Relaxed structures: Ti3VMn4

One point defect at a time was put into Ti3VMn4: Ti vacancy (site 1 of 2); V-on-Mn antisite (8-fold site). The perfect cell has 32 atoms. Its lattice was held, and the atoms relaxed.

Ti3VMn4 (P4/mmm), relaxed in r2SCAN:
{"group": "P4/mmm", "cell": {"a": 2.928, "c": 11.777}, "sites": [["Mn", "2h", 0.5, 0.5, 0.1275], ["Mn", "2h", 0.5, 0.5, 0.383], ["Ti", "1a", 0, 0, 0], ["Ti", "2g", 0, 0, 0.2524], ["V", "1b", 0, 0, 0.5]]}

A neutral Ti vacancy (site 1 of 2) in Ti3VMn4 (P4/mmm), 32-atom cell, spin-polarized, relaxed in r2SCAN (doubtful):
{"group": "I4/mmm", "cell": {"a": 5.857, "c": 23.554}, "sites": [["Mn", "16m", 0.2476, 0.2476, 0.0622], ["Mn", "16m", 0.2499, 0.2499, 0.1905], ["Ti", "2b", 0, 0, 0.5], ["Ti", "4c", 0, 0.5, 0], ["Ti", "4e", 0, 0, 0.1263], ["Ti", "4e", 0, 0, 0.3735], ["Ti", "8g", 0, 0.5, 0.1258], ["V", "4d", 0, 0.5, 0.25], ["V", "4e", 0, 0, 0.2502]]}

A neutral Ti vacancy (site 1 of 2) in Ti3VMn4 (P4/mmm), 32-atom cell, spin-polarized, relaxed in PBEsol:
{"group": "I4/mmm", "cell": {"a": 5.817, "c": 23.375}, "sites": [["Mn", "16m", 0.2475, 0.2475, 0.0621], ["Mn", "16m", 0.2498, 0.2498, 0.1909], ["Ti", "2b", 0, 0, 0.5], ["Ti", "4c", 0, 0.5, 0], ["Ti", "4e", 0, 0, 0.1258], ["Ti", "4e", 0, 0, 0.3729], ["Ti", "8g", 0, 0.5, 0.1262], ["V", "4d", 0, 0.5, 0.25], ["V", "4e", 0, 0, 0.2496]]}

A neutral V-on-Mn antisite (8-fold site) in Ti3VMn4 (P4/mmm), 32-atom cell, spin-polarized, relaxed in r2SCAN (doubtful):
{"group": "I4mm", "cell": {"a": 5.857, "c": 23.554}, "sites": [["Mn", "2a", 0, 0, 0.0595], ["Mn", "2a", 0, 0, 0.1864], ["Mn", "2a", 0, 0, 0.4411], ["Mn", "2a", 0, 0, 0.5595], ["Mn", "2a", 0, 0, 0.6855], ["Mn", "2a", 0, 0, 0.8135], ["Mn", "2a", 0, 0, 0.9418], ["Mn", "4b", 0, 0.5, 0.0595], ["Mn", "4b", 0, 0.5, 0.1861], ["Mn", "4b", 0, 0.5, 0.3133], ["Mn", "4b", 0, 0.5, 0.4412], ["Ti", "8c", 0.2464, 0.2464, 0.7493], ["Ti", "8c", 0.2466, 0.2466, 0.8752], ["Ti", "8c", 0.2497, 0.2497, 0.6251], ["V", "2a", 0, 0, 0.3128], ["V", "8c", 0.2495, 0.2495, 0.5003]]}

A neutral V-on-Mn antisite (8-fold site) in Ti3VMn4 (P4/mmm), 32-atom cell, spin-polarized, relaxed in PBEsol:
{"group": "I4mm", "cell": {"a": 5.817, "c": 23.375}, "sites": [["Mn", "2a", 0, 0, 0.0589], ["Mn", "2a", 0, 0, 0.1878], ["Mn", "2a", 0, 0, 0.4405], ["Mn", "2a", 0, 0, 0.5586], ["Mn", "2a", 0, 0, 0.6858], ["Mn", "2a", 0, 0, 0.8138], ["Mn", "2a", 0, 0, 0.9414], ["Mn", "4b", 0, 0.5, 0.059], ["Mn", "4b", 0, 0.5, 0.1857], ["Mn", "4b", 0, 0.5, 0.3137], ["Mn", "4b", 0, 0.5, 0.4417], ["Ti", "8c", 0.2463, 0.2463, 0.7487], ["Ti", "8c", 0.2467, 0.2467, 0.8775], ["Ti", "8c", 0.2497, 0.2497, 0.1235], ["V", "2a", 0, 0, 0.3127], ["V", "8c", 0.2497, 0.2497, 0.5004]]}
